Relaxed structures: Ge

One point defect at a time was put into pure Ge: Ge vacancy (site 1 of 2); Ge vacancy (site 2 of 2); H interstitial. The perfect cell has 72 atoms. Its lattice was held, and the atoms relaxed.

A neutral Ge vacancy (site 1 of 2) in Ge (P63/mmc), 72-atom cell, relaxed in PBEsol:
{"group": "P3m1", "cell": {"a": 12.026, "c": 13.134}, "sites": [["Ge", "1a", 0, 0, 0.0927], ["Ge", "1a", 0, 0, 0.5543], ["Ge", "1a", 0, 0, 0.9061], ["Ge", "1b", "1/3", "2/3", 0.0926], ["Ge", "1b", "1/3", "2/3", 0.4068], ["Ge", "1b", "1/3", "2/3", 0.5939], ["Ge", "1b", "1/3", "2/3", 0.9063], ["Ge", "1c", "2/3", "1/3", 0.0939], ["Ge", "1c", "2/3", "1/3", 0.4079], ["Ge", "1c", "2/3", "1/3", 0.5945], ["Ge", "1c", "2/3", "1/3", 0.9075], ["Ge", "3d", 0.0934, 0.1868, 0.3554], ["Ge", "3d", 0.1097, 0.2194, 0.1641], ["Ge", "3d", 0.111, 0.5555, 0.1554], ["Ge", "3d", 0.1114, 0.5557, 0.3438], ["Ge", "3d", 0.212, 0.106, 0.6495], ["Ge", "3d", 0.2203, 0.1102, 0.8401], ["Ge", "3d", 0.2216, 0.4431, 0.6546], ["Ge", "3d", 0.2221, 0.4442, 0.8434], ["Ge", "3d", 0.4435, 0.2218, 0.3468], ["Ge", "3d", 0.4448, 0.2224, 0.1578], ["Ge", "3d", 0.5552, 0.1104, 0.8452], ["Ge", "3d", 0.5553, 0.1106, 0.6565], ["Ge", "6e", 0.0002, 0.3307, 0.0952], ["Ge", "6e", 0.0024, 0.3283, 0.4053], ["Ge", "6e", 0.3314, 0.0001, 0.9072], ["Ge", "6e", 0.3328, 0.0017, 0.5922]]}

A neutral Ge vacancy (site 2 of 2) in Ge (P63/mmc), 72-atom cell, relaxed in PBEsol:
{"group": "P3m1", "cell": {"a": 12.026, "c": 13.134}, "sites": [["Ge", "1a", 0, 0, 0.1932], ["Ge", "1b", "1/3", "2/3", 0.155], ["Ge", "1b", "1/3", "2/3", 0.3436], ["Ge", "1c", "2/3", "1/3", 0.1556], ["Ge", "1c", "2/3", "1/3", 0.3443], ["Ge", "3d", 0.1098, 0.2196, 0.6549], ["Ge", "3d", 0.1106, 0.2211, 0.8442], ["Ge", "3d", 0.1111, 0.5555, 0.8435], ["Ge", "3d", 0.1118, 0.5559, 0.6551], ["Ge", "3d", 0.1857, 0.0928, 0.3952], ["Ge", "3d", 0.2127, 0.1063, 0.0994], ["Ge", "3d", 0.2193, 0.1097, 0.5848], ["Ge", "3d", 0.22, 0.11, 0.9107], ["Ge", "3d", 0.2214, 0.4427, 0.5924], ["Ge", "3d", 0.2217, 0.4434, 0.0935], ["Ge", "3d", 0.2217, 0.4434, 0.4052], ["Ge", "3d", 0.222, 0.4439, 0.9067], ["Ge", "3d", 0.4412, 0.2206, 0.6538], ["Ge", "3d", 0.442, 0.221, 0.8442], ["Ge", "3d", 0.5554, 0.1107, 0.0937], ["Ge", "3d", 0.5555, 0.111, 0.4062], ["Ge", "3d", 0.5557, 0.1114, 0.5927], ["Ge", "3d", 0.5557, 0.1115, 0.9067], ["Ge", "6e", 0.3279, 0.0018, 0.3456], ["Ge", "6e", 0.3324, 0.0004, 0.157]]}

A neutral H interstitial in Ge (P63/mmc), 72-atom cell, relaxed in PBEsol:
{"group": "P-6m2", "cell": {"a": 12.026, "c": 13.134}, "sites": [["Ge", "2g", 0, 0, 0.1281], ["Ge", "2h", "1/3", "2/3", 0.0942], ["Ge", "2i", "2/3", "1/3", 0.094], ["Ge", "6n", 0.1108, 0.5554, 0.4058], ["Ge", "6n", 0.1113, 0.2227, 0.4058], ["Ge", "6n", 0.2224, 0.4448, 0.3439], ["Ge", "6n", 0.2226, 0.4451, 0.1574], ["Ge", "6n", 0.2244, 0.1122, 0.347], ["Ge", "6n", 0.2299, 0.115, 0.1605], ["Ge", "6n", 0.4472, 0.2236, 0.4061], ["Ge", "6n", 0.5554, 0.1108, 0.3426], ["Ge", "6n", 0.5556, 0.1113, 0.1559], ["Ge", "12o", 0.0013, 0.3347, 0.0942], ["H", "1a", 0, 0, 0]]}
